Relaxed structures: GaAl2P2As

In GaAl2P2As, every Ga atom was replaced by B or In. Each began in the structure of GaAl2P2As, and the atoms and the lattice relaxed within its symmetry.

GaAl2P2As (P3m1), relaxed in LDA (VASP):
{"group": "P3m1", "cell": {"a": 3.887, "c": 9.519}, "sites": [["Al", "1a", 0, 0, 0.0005], ["Al", "1c", "2/3", "1/3", 0.6726], ["As", "1b", "1/3", "2/3", 0.5818], ["Ga", "1b", "1/3", "2/3", 0.3269], ["P", "1a", 0, 0, 0.2479], ["P", "1c", "2/3", "1/3", 0.9203]]}

BAl2P2As (P3m1), relaxed in r2SCAN (VASP):
{"group": "P3m1", "cell": {"a": 3.704, "c": 9.258}, "sites": [["Al", "1a", 0, 0, 0.012], ["Al", "1c", "2/3", "1/3", 0.6635], ["As", "1b", "1/3", "2/3", 0.5571], ["B", "1b", "1/3", "2/3", 0.3328], ["P", "1a", 0, 0, 0.2676], ["P", "1c", "2/3", "1/3", 0.917]]}

BAl2P2As (P3m1), relaxed in PBEsol (Quantum ESPRESSO):
{"group": "P3m1", "cell": {"a": 3.686, "c": 9.275}, "sites": [["Al", "1a", 0, 0, 0.0134], ["Al", "1c", "2/3", "1/3", 0.6641], ["As", "1b", "1/3", "2/3", 0.5553], ["B", "1b", "1/3", "2/3", 0.3315], ["P", "1a", 0, 0, 0.2687], ["P", "1c", "2/3", "1/3", 0.9169]]}

BAl2P2As (P3m1), relaxed in LDA (VASP):
{"group": "P3m1", "cell": {"a": 3.667, "c": 9.23}, "sites": [["Al", "1a", 0, 0, 0.0136], ["Al", "1c", "2/3", "1/3", 0.6639], ["As", "1b", "1/3", "2/3", 0.5551], ["B", "1b", "1/3", "2/3", 0.3318], ["P", "1a", 0, 0, 0.269], ["P", "1c", "2/3", "1/3", 0.9167]]}

InAl2P2As (P3m1), relaxed in r2SCAN (VASP):
{"group": "P3m1", "cell": {"a": 4.018, "c": 9.842}, "sites": [["Al", "1a", 0, 0, 0.9935], ["Al", "1c", "2/3", "1/3", 0.6788], ["As", "1b", "1/3", "2/3", 0.5963], ["In", "1b", "1/3", "2/3", 0.3288], ["P", "1a", 0, 0, 0.2326], ["P", "1c", "2/3", "1/3", 0.9199]]}

InAl2P2As (P3m1), relaxed in LDA (VASP):
{"group": "P3m1", "cell": {"a": 3.989, "c": 9.758}, "sites": [["Al", "1a", 0, 0, 0.9936], ["Al", "1c", "2/3", "1/3", 0.6783], ["As", "1b", "1/3", "2/3", 0.5954], ["In", "1b", "1/3", "2/3", 0.3288], ["P", "1a", 0, 0, 0.2336], ["P", "1c", "2/3", "1/3", 0.9203]]}

InAl2P2As (P3m1), held on the lattice of GaAl2P2As, relaxed in r2SCAN (VASP):
{"group": "P3m1", "cell": {"a": 3.914, "c": 9.583}, "sites": [["Al", "1a", 0, 0, 0.9924], ["Al", "1c", "2/3", "1/3", 0.6787], ["As", "1b", "1/3", "2/3", 0.5967], ["In", "1b", "1/3", "2/3", 0.3299], ["P", "1a", 0, 0, 0.232], ["P", "1c", "2/3", "1/3", 0.9204]]}

InAl2P2As (P3m1), held on the lattice of GaAl2P2As, relaxed in PBEsol (Quantum ESPRESSO):
{"group": "P3m1", "cell": {"a": 3.91, "c": 9.575}, "sites": [["Al", "1a", 0, 0, 0.9923], ["Al", "1c", "2/3", "1/3", 0.679], ["As", "1b", "1/3", "2/3", 0.596], ["In", "1b", "1/3", "2/3", 0.3295], ["P", "1a", 0, 0, 0.2323], ["P", "1c", "2/3", "1/3", 0.9209]]}

InAl2P2As (P3m1), held on the lattice of GaAl2P2As, relaxed in LDA (VASP):
{"group": "P3m1", "cell": {"a": 3.887, "c": 9.519}, "sites": [["Al", "1a", 0, 0, 0.9925], ["Al", "1c", "2/3", "1/3", 0.6785], ["As", "1b", "1/3", "2/3", 0.5957], ["In", "1b", "1/3", "2/3", 0.3298], ["P", "1a", 0, 0, 0.2327], ["P", "1c", "2/3", "1/3", 0.9208]]}
